Relaxed structures: Cs2CuAsBr6

In Cs2CuAsBr6, every Cu atom was replaced by Li or Ag. Each began in the structure of Cs2CuAsBr6, and the atoms and the lattice relaxed within its symmetry.

Cs2CuAsBr6 (P4/mmm), unstable to distortion according to a learned potential, relaxed in PBEsol (Quantum ESPRESSO):
{"group": "P4/mmm", "cell": {"a": 5.248, "c": 10.719}, "sites": [["As", "1b", 0, 0, 0.5], ["Br", "2e", 0, 0.5, 0.5], ["Br", "2f", 0, 0.5, 0], ["Br", "2g", 0, 0, 0.2525], ["Cs", "2h", 0.5, 0.5, 0.2334], ["Cu", "1a", 0, 0, 0]]}
